Relaxed structures from a DFT study of Re on Al's site in Al2O3 (R-3c)

They can include metastable forms and reference structures, such as a clean host or a free molecule. Learned potentials proposed many of the starting structures, and made any amorphous part.

A periodic cell (Al31O48Re, charge -2), relaxed in HSE06:
80
Lattice="-4.7595 -8.2436 0 -9.5189 0 0 -4.7595 -2.7479 -8.6638" pbc="T T T"
Al -14.278 -8.243 -8.407
Al -9.53 -8.237 -8.418
Al -11.889 -4.113 -8.417
Al -7.136 -4.133 -8.417
O -8.489 -9.458 -7.674
O -13.467 -4.405 -7.672
O -6.599 -2.619 -7.673
O -13.397 -9.598 -7.581
O -15.891 -8.327 -7.582
O -11.175 -8.342 -7.581
O -13.546 -6.803 -7.582
O -8.783 -6.74 -7.579
O -10.965 -5.508 -7.579
O -6.223 -5.506 -7.581
O -8.806 -4.234 -7.578
O -11.158 -2.635 -7.581
Al -11.919 -6.876 -6.733
Al -7.121 -6.885 -6.732
Al -9.515 -2.725 -6.732
Re -4.755 -2.749 -6.586
Al -16.734 -9.662 -6.273
Al -11.825 -9.658 -6.273
Al -9.518 -5.495 -6.26
Al -14.278 -5.41 -6.273
O -15.001 -9.728 -5.414
O -12.633 -8.128 -5.414
O -7.869 -8.129 -5.407
O -15.201 -6.876 -5.414
O -10.444 -6.844 -5.4
O -12.623 -5.611 -5.406
O -7.887 -5.625 -5.399
O -10.223 -4.021 -5.4
O -8.064 -2.75 -5.406
O -10.371 -9.567 -5.225
O -5.567 -4.196 -5.224
O -12.617 -2.726 -5.223
Al -14.278 -8.244 -4.593
Al -9.507 -8.195 -4.539
Al -11.861 -4.158 -4.538
Al -7.187 -4.136 -4.539
Al -11.91 -6.882 -4.095
Al -7.122 -6.873 -4.095
Al -9.523 -2.732 -4.095
Al -4.758 -2.748 -4.13
O -8.788 -6.968 -3.25
O -11.159 -5.39 -3.251
O -8.607 -4.127 -3.25
O -6.213 -8.25 -3.248
O -10.993 -8.199 -3.182
O -13.556 -6.98 -3.247
O -6.44 -5.42 -3.182
O -3.826 -4.117 -3.223
O -11.121 -2.866 -3.181
O -6.41 -2.87 -3.223
O -8.786 -1.254 -3.248
O -4.04 -1.255 -3.224
Al -9.518 -5.496 -2.393
Al -4.75 -5.491 -2.405
Al -7.139 -1.384 -2.405
Al -2.387 -1.369 -2.405
Al -14.277 -8.243 -1.902
Al -9.535 -8.249 -1.923
Al -11.894 -4.103 -1.922
Al -7.125 -4.133 -1.922
O -12.623 -8.36 -1.081
O -7.895 -8.352 -1.128
O -10.247 -6.752 -1.084
O -5.487 -6.754 -1.081
O -12.803 -5.473 -1.128
O -8.067 -5.499 -1.084
O -10.24 -4.238 -1.084
O -5.481 -4.232 -1.069
O -7.856 -2.662 -1.128
O -3.113 -2.632 -1.069
O -10.445 -1.375 -1.08
O -5.683 -1.38 -1.069
Al -7.162 -6.886 -0.244
Al -11.9 -6.839 -0.243
Al -9.491 -2.76 -0.243
Al -4.759 -2.747 -0.222

A periodic cell (Al31O48Re, charge +4), relaxed in DD-RSH-CAM:
80
Lattice="-4.7595 -8.2436 0 -9.5189 0 0 -4.7595 -2.7479 -8.6638" pbc="T T T"
Al -9.596 -8.156 -8.502
Al -7.175 -4.236 -8.501
Al -11.78 -4.1 -8.502
Al -14.275 -8.245 -8.432
O -13.319 -9.636 -7.593
O -15.958 -8.376 -7.594
O -11.193 -8.389 -7.574
O -8.813 -6.766 -7.598
O -13.551 -6.72 -7.594
O -10.968 -5.473 -7.599
O -6.172 -5.501 -7.576
O -8.769 -4.251 -7.598
O -11.185 -2.596 -7.576
O -8.746 -9.662 -7.54
O -13.508 -4.08 -7.542
O -6.295 -2.737 -7.542
Al -7.184 -6.873 -6.749
Al -11.874 -6.829 -6.749
Al -9.491 -2.789 -6.749
Re -4.754 -2.75 -6.676
Al -9.517 -5.497 -6.257
Al -16.481 -9.55 -6.219
Al -12.041 -9.503 -6.218
Al -14.305 -5.682 -6.218
O -7.886 -8.171 -5.451
O -8.018 -2.75 -5.451
O -10.281 -9.757 -5.424
O -14.932 -9.735 -5.396
O -12.66 -8.071 -5.396
O -15.237 -6.933 -5.396
O -10.453 -6.868 -5.428
O -12.646 -5.576 -5.449
O -7.861 -5.624 -5.429
O -10.236 -4.001 -5.429
O -5.451 -4.032 -5.435
O -12.818 -2.707 -5.432
Al -14.276 -8.246 -4.506
Al -9.498 -8.178 -4.546
Al -11.849 -4.172 -4.545
Al -7.204 -4.142 -4.546
Al -11.901 -6.881 -4.081
Al -7.125 -6.87 -4.081
Al -9.524 -2.74 -4.081
Al -4.759 -2.746 -3.822
O -10.957 -8.251 -3.268
O -8.772 -6.987 -3.256
O -11.18 -5.395 -3.256
O -6.412 -5.367 -3.268
O -8.598 -4.108 -3.256
O -11.18 -2.872 -3.267
O -6.209 -8.247 -3.234
O -13.551 -6.985 -3.234
O -3.832 -4.143 -3.247
O -6.429 -2.855 -3.244
O -8.789 -1.257 -3.234
O -4.011 -1.248 -3.244
Al -9.517 -5.498 -2.438
Al -4.775 -5.522 -2.429
Al -2.345 -1.378 -2.428
Al -7.151 -1.348 -2.429
Al -14.276 -8.245 -1.909
Al -9.485 -8.244 -1.923
Al -11.912 -4.151 -1.924
Al -7.154 -4.096 -1.923
O -7.83 -8.37 -1.06
O -12.615 -8.335 -1.052
O -10.195 -6.762 -1.099
O -5.511 -6.763 -1.052
O -12.847 -5.522 -1.06
O -8.083 -5.453 -1.098
O -10.272 -4.28 -1.099
O -5.5 -4.222 -1.105
O -3.112 -2.658 -1.104
O -7.874 -2.602 -1.06
O -10.424 -1.395 -1.052
O -5.66 -1.371 -1.105
Al -11.808 -6.851 -0.338
Al -7.198 -6.806 -0.336
Al -9.544 -2.837 -0.338
Al -4.757 -2.75 -0.242

A periodic cell (Al31O48Re, charge +3, net moment 1 μB), relaxed in DD-RSH-CAM:
80
Lattice="-4.7595 -8.2436 0 -9.5189 0 0 -4.7595 -2.7479 -8.6638" pbc="T T T"
Al -9.567 -8.188 -8.476
Al -7.165 -4.187 -8.468
Al -11.777 -4.103 -8.509
Al -14.271 -8.247 -8.431
O -13.341 -9.627 -7.587
O -8.666 -9.595 -7.553
O -15.938 -8.359 -7.589
O -11.188 -8.372 -7.574
O -8.806 -6.757 -7.594
O -13.553 -6.712 -7.588
O -10.973 -5.474 -7.596
O -6.172 -5.491 -7.57
O -8.781 -4.245 -7.592
O -13.523 -4.083 -7.58
O -6.376 -2.671 -7.594
O -11.179 -2.608 -7.585
Al -11.878 -6.839 -6.75
Al -7.178 -6.867 -6.746
Al -9.506 -2.777 -6.744
Re -4.742 -2.756 -6.688
Al -9.518 -5.495 -6.258
Al -16.531 -9.55 -6.242
Al -12.018 -9.537 -6.248
Al -14.315 -5.664 -6.202
O -10.269 -9.763 -5.429
O -14.962 -9.735 -5.404
O -12.652 -8.092 -5.407
O -7.881 -8.149 -5.434
O -15.234 -6.929 -5.392
O -10.453 -6.868 -5.426
O -12.647 -5.579 -5.446
O -7.865 -5.621 -5.425
O -10.243 -4.005 -5.425
O -5.477 -4.045 -5.406
O -12.799 -2.701 -5.423
O -8.039 -2.747 -5.434
Al -7.193 -4.14 -4.553
Al -14.277 -8.257 -4.522
Al -9.499 -8.19 -4.547
Al -11.858 -4.162 -4.545
Al -11.9 -6.882 -4.088
Al -7.129 -6.875 -4.079
Al -9.524 -2.745 -4.086
Al -4.761 -2.763 -3.873
O -10.959 -8.255 -3.271
O -8.779 -6.989 -3.253
O -11.176 -5.395 -3.258
O -6.413 -5.375 -3.259
O -8.597 -4.115 -3.252
O -11.177 -2.874 -3.259
O -6.209 -8.252 -3.236
O -13.549 -6.988 -3.244
O -3.829 -4.142 -3.24
O -6.425 -2.86 -3.241
O -8.79 -1.261 -3.24
O -4.019 -1.26 -3.25
Al -9.516 -5.503 -2.428
Al -4.77 -5.524 -2.417
Al -7.149 -1.357 -2.432
Al -2.354 -1.379 -2.417
Al -14.275 -8.246 -1.916
Al -9.493 -8.244 -1.923
Al -11.908 -4.145 -1.922
Al -7.147 -4.114 -1.917
O -7.844 -8.371 -1.076
O -12.61 -8.345 -1.067
O -10.215 -6.763 -1.097
O -5.495 -6.76 -1.071
O -12.834 -5.513 -1.071
O -8.073 -5.476 -1.086
O -10.263 -4.275 -1.098
O -5.492 -4.23 -1.093
O -3.099 -2.651 -1.089
O -7.872 -2.612 -1.063
O -10.423 -1.393 -1.06
O -5.658 -1.379 -1.107
Al -11.836 -6.85 -0.307
Al -7.165 -6.842 -0.297
Al -9.545 -2.828 -0.328
Al -4.746 -2.756 -0.241

A periodic cell (Al31O48Re, charge +2, net moment 2 μB), relaxed in DD-RSH-CAM:
80
Lattice="-4.7595 -8.2436 0 -9.5189 0 0 -4.7595 -2.7479 -8.6638" pbc="T T T"
Al -9.552 -8.192 -8.467
Al -7.165 -4.189 -8.472
Al -11.836 -4.12 -8.467
Al -14.276 -8.245 -8.431
O -13.346 -9.625 -7.584
O -8.611 -9.592 -7.618
O -15.933 -8.357 -7.585
O -11.177 -8.381 -7.571
O -13.543 -6.758 -7.586
O -8.797 -6.755 -7.59
O -10.965 -5.492 -7.591
O -6.191 -5.499 -7.576
O -13.503 -4.247 -7.618
O -8.784 -4.244 -7.59
O -6.42 -2.684 -7.606
O -11.179 -2.616 -7.573
Al -11.878 -6.854 -6.744
Al -7.158 -6.865 -6.744
Al -9.509 -2.773 -6.745
Re -4.766 -2.746 -6.7
Al -14.277 -5.61 -6.255
Al -9.516 -5.497 -6.259
Al -16.55 -9.566 -6.248
Al -11.994 -9.55 -6.24
O -14.968 -9.734 -5.406
O -10.288 -9.716 -5.386
O -12.644 -8.1 -5.404
O -7.872 -8.149 -5.43
O -15.216 -6.899 -5.408
O -10.447 -6.867 -5.419
O -12.632 -5.598 -5.428
O -7.862 -5.617 -5.42
O -10.241 -4.006 -5.421
O -5.472 -4.045 -5.401
O -12.801 -2.724 -5.402
O -8.042 -2.748 -5.431
Al -9.504 -8.197 -4.55
Al -11.865 -4.158 -4.551
Al -14.277 -8.242 -4.539
Al -7.183 -4.134 -4.549
Al -11.9 -6.875 -4.085
Al -7.129 -6.869 -4.087
Al -9.521 -2.743 -4.086
Al -4.762 -2.742 -3.915
O -10.964 -8.246 -3.254
O -8.78 -6.982 -3.252
O -11.174 -5.387 -3.251
O -6.41 -5.372 -3.258
O -8.596 -4.116 -3.254
O -11.177 -2.866 -3.259
O -6.21 -8.244 -3.246
O -13.551 -6.983 -3.244
O -3.833 -4.129 -3.247
O -6.42 -2.861 -3.242
O -8.79 -1.257 -3.247
O -4.021 -1.251 -3.242
Al -9.517 -5.496 -2.419
Al -4.763 -5.512 -2.414
Al -7.148 -1.362 -2.413
Al -2.36 -1.372 -2.415
Al -14.276 -8.245 -1.921
Al -9.508 -8.24 -1.919
Al -11.897 -4.133 -1.921
Al -7.145 -4.118 -1.921
O -12.619 -8.352 -1.077
O -7.855 -8.366 -1.079
O -10.229 -6.757 -1.089
O -5.497 -6.761 -1.074
O -12.83 -5.501 -1.083
O -8.071 -5.485 -1.09
O -10.25 -4.251 -1.089
O -5.49 -4.233 -1.092
O -7.862 -2.63 -1.087
O -3.111 -2.647 -1.095
O -10.437 -1.385 -1.078
O -5.673 -1.374 -1.092
Al -11.864 -6.861 -0.285
Al -7.167 -6.847 -0.285
Al -9.517 -2.782 -0.284
Al -4.759 -2.75 -0.24

A periodic cell (Al31O48Re, charge +1, net moment 3 μB), relaxed in DD-RSH-CAM:
80
Lattice="-4.7595 -8.2436 0 -9.5189 0 0 -4.7595 -2.7479 -8.6638" pbc="T T T"
Al -9.534 -8.205 -8.456
Al -7.162 -4.158 -8.456
Al -11.853 -4.127 -8.456
Al -14.276 -8.245 -8.429
O -13.37 -9.615 -7.582
O -8.552 -9.534 -7.619
O -11.173 -8.368 -7.578
O -15.915 -8.343 -7.582
O -13.543 -6.774 -7.582
O -8.791 -6.748 -7.59
O -10.964 -5.5 -7.59
O -6.201 -5.495 -7.578
O -13.494 -4.314 -7.618
O -8.795 -4.241 -7.589
O -11.176 -2.625 -7.578
O -6.503 -2.641 -7.619
Al -11.882 -6.865 -6.744
Al -7.149 -6.862 -6.744
Al -9.518 -2.764 -6.744
Re -4.756 -2.75 -6.708
Al -16.583 -9.571 -6.261
Al -11.975 -9.579 -6.261
Al -14.271 -5.585 -6.261
Al -9.517 -5.497 -6.262
O -14.981 -9.732 -5.408
O -10.296 -9.703 -5.38
O -12.638 -8.114 -5.409
O -7.868 -8.136 -5.419
O -15.21 -6.892 -5.408
O -10.444 -6.868 -5.419
O -12.625 -5.609 -5.418
O -7.865 -5.617 -5.419
O -5.486 -4.071 -5.381
O -10.241 -4.01 -5.419
O -8.057 -2.75 -5.418
O -12.768 -2.72 -5.38
Al -14.276 -8.245 -4.55
Al -9.51 -8.209 -4.556
Al -11.868 -4.147 -4.555
Al -7.172 -4.136 -4.555
Al -11.9 -6.874 -4.09
Al -7.132 -6.872 -4.09
Al -9.518 -2.744 -4.09
Al -4.757 -2.748 -3.973
O -8.787 -6.982 -3.254
O -11.168 -5.384 -3.254
O -8.594 -4.123 -3.254
O -10.971 -8.243 -3.247
O -6.21 -8.245 -3.246
O -13.549 -6.985 -3.246
O -6.411 -5.382 -3.248
O -3.827 -4.125 -3.245
O -11.167 -2.863 -3.247
O -6.413 -2.866 -3.244
O -8.79 -1.258 -3.246
O -4.03 -1.255 -3.245
Al -9.516 -5.497 -2.413
Al -4.755 -5.507 -2.412
Al -7.146 -1.373 -2.412
Al -2.37 -1.369 -2.412
Al -14.276 -8.245 -1.917
Al -9.519 -8.241 -1.924
Al -11.891 -4.123 -1.924
Al -7.139 -4.127 -1.924
O -12.623 -8.359 -1.075
O -7.872 -8.363 -1.098
O -10.241 -6.755 -1.089
O -5.487 -6.76 -1.075
O -12.82 -5.489 -1.098
O -8.066 -5.496 -1.089
O -10.242 -4.243 -1.089
O -5.484 -4.235 -1.09
O -7.859 -2.642 -1.099
O -3.109 -2.639 -1.09
O -10.44 -1.376 -1.075
O -5.679 -1.378 -1.09
Al -11.883 -6.857 -0.268
Al -7.156 -6.867 -0.268
Al -9.51 -2.769 -0.268
Al -4.757 -2.75 -0.24

A periodic cell (Al31O48Re, net moment 2 μB), relaxed in DD-RSH-CAM:
80
Lattice="-4.7595 -8.2436 0 -9.5189 0 0 -4.7595 -2.7479 -8.6638" pbc="T T T"
Al -14.274 -8.248 -8.424
Al -9.519 -8.218 -8.436
Al -11.868 -4.127 -8.445
Al -7.159 -4.15 -8.45
O -13.374 -9.61 -7.579
O -8.505 -9.494 -7.641
O -11.167 -8.363 -7.577
O -15.897 -8.332 -7.581
O -13.542 -6.798 -7.58
O -8.783 -6.738 -7.588
O -10.959 -5.506 -7.589
O -6.207 -5.493 -7.58
O -13.47 -4.382 -7.646
O -8.798 -4.237 -7.588
O -11.167 -2.629 -7.582
O -6.538 -2.631 -7.638
Al -11.891 -6.87 -6.744
Al -7.136 -6.865 -6.742
Al -9.518 -2.753 -6.744
Re -4.77 -2.762 -6.712
Al -16.622 -9.587 -6.28
Al -11.936 -9.596 -6.258
Al -14.267 -5.533 -6.269
Al -9.517 -5.496 -6.264
O -14.994 -9.732 -5.413
O -12.635 -8.119 -5.408
O -7.864 -8.13 -5.415
O -15.204 -6.883 -5.411
O -10.444 -6.86 -5.415
O -12.621 -5.61 -5.415
O -7.869 -5.617 -5.415
O -10.242 -4.009 -5.418
O -8.06 -2.751 -5.416
O -12.766 -2.726 -5.367
O -10.307 -9.672 -5.335
O -5.502 -4.105 -5.33
Al -14.278 -8.244 -4.565
Al -9.514 -8.214 -4.56
Al -11.878 -4.138 -4.559
Al -7.164 -4.137 -4.555
Al -11.901 -6.872 -4.093
Al -7.132 -6.872 -4.094
Al -9.518 -2.744 -4.095
Al -4.772 -2.745 -4.023
O -8.791 -6.981 -3.256
O -11.166 -5.38 -3.257
O -8.597 -4.127 -3.259
O -8.792 -1.258 -3.251
O -10.978 -8.233 -3.232
O -6.211 -8.245 -3.248
O -13.55 -6.983 -3.248
O -6.418 -5.394 -3.228
O -3.828 -4.116 -3.243
O -11.162 -2.86 -3.242
O -6.415 -2.869 -3.236
O -4.034 -1.256 -3.241
Al -9.517 -5.497 -2.41
Al -4.75 -5.501 -2.406
Al -7.146 -1.379 -2.409
Al -2.377 -1.367 -2.412
Al -14.276 -8.246 -1.917
Al -9.527 -8.243 -1.927
Al -11.891 -4.116 -1.929
Al -7.133 -4.134 -1.927
O -12.625 -8.364 -1.08
O -7.88 -8.361 -1.109
O -10.245 -6.754 -1.09
O -5.482 -6.76 -1.076
O -12.812 -5.481 -1.114
O -8.065 -5.502 -1.089
O -10.239 -4.239 -1.093
O -5.481 -4.239 -1.083
O -7.854 -2.654 -1.118
O -3.11 -2.635 -1.087
O -10.442 -1.377 -1.08
O -5.681 -1.379 -1.085
Al -11.894 -6.853 -0.259
Al -7.153 -6.875 -0.259
Al -9.496 -2.767 -0.258
Al -4.759 -2.751 -0.237

A periodic cell (Al31O48Re, charge -1, net moment 1 μB), relaxed in DD-RSH-CAM:
80
Lattice="-4.7595 -8.2436 0 -9.5189 0 0 -4.7595 -2.7479 -8.6638" pbc="T T T"
Al -14.272 -8.243 -8.422
Al -9.519 -8.234 -8.429
Al -11.875 -4.122 -8.444
Al -7.148 -4.129 -8.431
O -8.475 -9.46 -7.662
O -13.463 -4.399 -7.662
O -13.387 -9.601 -7.58
O -15.883 -8.325 -7.584
O -11.173 -8.347 -7.586
O -13.544 -6.798 -7.585
O -8.783 -6.737 -7.59
O -10.96 -5.506 -7.591
O -6.212 -5.493 -7.579
O -8.803 -4.237 -7.587
O -11.16 -2.633 -7.59
O -6.576 -2.612 -7.645
Al -11.903 -6.868 -6.746
Al -7.129 -6.874 -6.741
Re -4.74 -2.77 -6.653
Al -9.518 -2.743 -6.741
Al -16.662 -9.615 -6.288
Al -11.91 -9.612 -6.276
Al -14.276 -5.483 -6.265
Al -9.518 -5.497 -6.267
O -14.992 -9.73 -5.418
O -12.635 -8.122 -5.414
O -7.868 -8.13 -5.416
O -15.207 -6.884 -5.413
O -10.447 -6.856 -5.415
O -12.62 -5.609 -5.415
O -7.881 -5.626 -5.411
O -10.233 -4.014 -5.415
O -8.066 -2.751 -5.412
O -10.333 -9.637 -5.32
O -5.543 -4.166 -5.274
O -12.678 -2.713 -5.305
Al -14.281 -8.245 -4.577
Al -9.519 -8.217 -4.56
Al -11.87 -4.137 -4.554
Al -7.177 -4.144 -4.552
Al -11.904 -6.873 -4.1
Al -7.133 -6.877 -4.097
Al -4.771 -2.766 -4.103
Al -9.518 -2.739 -4.1
O -6.213 -8.25 -3.25
O -13.553 -6.983 -3.253
O -8.795 -6.981 -3.258
O -11.161 -5.381 -3.262
O -8.6 -4.131 -3.261
O -8.79 -1.257 -3.252
O -10.985 -8.224 -3.224
O -6.431 -5.411 -3.206
O -3.824 -4.117 -3.243
O -11.141 -2.863 -3.216
O -6.413 -2.873 -3.24
O -4.044 -1.261 -3.246
Al -9.518 -5.499 -2.406
Al -4.748 -5.496 -2.41
Al -7.142 -1.386 -2.415
Al -2.387 -1.37 -2.412
Al -14.276 -8.246 -1.909
Al -9.53 -8.248 -1.935
Al -11.89 -4.108 -1.932
Al -7.127 -4.137 -1.931
O -12.619 -8.365 -1.088
O -7.886 -8.359 -1.121
O -10.246 -6.753 -1.095
O -5.479 -6.756 -1.081
O -12.805 -5.474 -1.132
O -8.066 -5.503 -1.09
O -10.236 -4.238 -1.093
O -5.477 -4.238 -1.083
O -7.852 -2.66 -1.129
O -3.108 -2.631 -1.083
O -10.444 -1.374 -1.08
O -5.681 -1.381 -1.085
Al -7.15 -6.881 -0.252
Al -11.898 -6.843 -0.257
Al -9.491 -2.762 -0.253
Al -4.755 -2.751 -0.236

A periodic cell (Al31O48Re, charge -2), relaxed in DD-RSH-CAM:
80
Lattice="-4.7595 -8.2436 0 -9.5189 0 0 -4.7595 -2.7479 -8.6638" pbc="T T T"
Al -14.278 -8.243 -8.408
Al -9.527 -8.237 -8.417
Al -11.891 -4.116 -8.417
Al -7.137 -4.13 -8.416
O -8.477 -9.448 -7.676
O -13.463 -4.42 -7.674
O -6.614 -2.614 -7.674
O -13.401 -9.596 -7.581
O -15.887 -8.324 -7.583
O -11.174 -8.344 -7.579
O -13.546 -6.807 -7.582
O -8.784 -6.736 -7.578
O -10.962 -5.509 -7.578
O -6.22 -5.504 -7.579
O -8.808 -4.236 -7.577
O -11.16 -2.633 -7.579
Al -11.92 -6.877 -6.732
Al -7.12 -6.885 -6.731
Al -9.515 -2.724 -6.731
Re -4.756 -2.748 -6.595
Al -16.731 -9.661 -6.272
Al -11.828 -9.656 -6.272
Al -9.518 -5.495 -6.259
Al -14.279 -5.413 -6.272
O -14.996 -9.732 -5.411
O -12.633 -8.123 -5.411
O -7.869 -8.129 -5.407
O -15.206 -6.879 -5.411
O -10.447 -6.845 -5.399
O -12.622 -5.611 -5.406
O -7.885 -5.626 -5.399
O -10.223 -4.018 -5.399
O -8.064 -2.751 -5.406
O -10.367 -9.573 -5.228
O -5.565 -4.19 -5.228
O -12.624 -2.727 -5.227
Al -14.278 -8.244 -4.59
Al -9.511 -8.199 -4.54
Al -11.862 -4.153 -4.539
Al -7.182 -4.138 -4.539
Al -11.909 -6.88 -4.095
Al -7.125 -6.873 -4.094
Al -9.522 -2.733 -4.094
Al -4.758 -2.748 -4.13
O -8.793 -6.971 -3.253
O -11.16 -5.384 -3.253
O -8.602 -4.129 -3.253
O -10.992 -8.202 -3.183
O -6.212 -8.249 -3.247
O -13.556 -6.981 -3.246
O -6.438 -5.417 -3.183
O -3.824 -4.116 -3.223
O -11.124 -2.865 -3.181
O -6.41 -2.872 -3.223
O -8.787 -1.253 -3.246
O -4.041 -1.253 -3.224
Al -9.518 -5.496 -2.393
Al -4.747 -5.492 -2.402
Al -7.14 -1.386 -2.403
Al -2.388 -1.366 -2.402
Al -9.537 -8.25 -1.924
Al -14.277 -8.243 -1.902
Al -11.894 -4.101 -1.924
Al -7.123 -4.134 -1.924
O -12.622 -8.363 -1.079
O -7.897 -8.354 -1.13
O -5.484 -6.752 -1.081
O -10.248 -6.75 -1.086
O -12.803 -5.47 -1.131
O -8.069 -5.501 -1.086
O -10.238 -4.238 -1.085
O -5.479 -4.235 -1.068
O -7.854 -2.664 -1.131
O -3.111 -2.629 -1.068
O -10.448 -1.373 -1.079
O -5.686 -1.38 -1.068
Al -7.165 -6.888 -0.242
Al -11.901 -6.837 -0.242
Al -9.488 -2.761 -0.241
Al -4.759 -2.747 -0.219
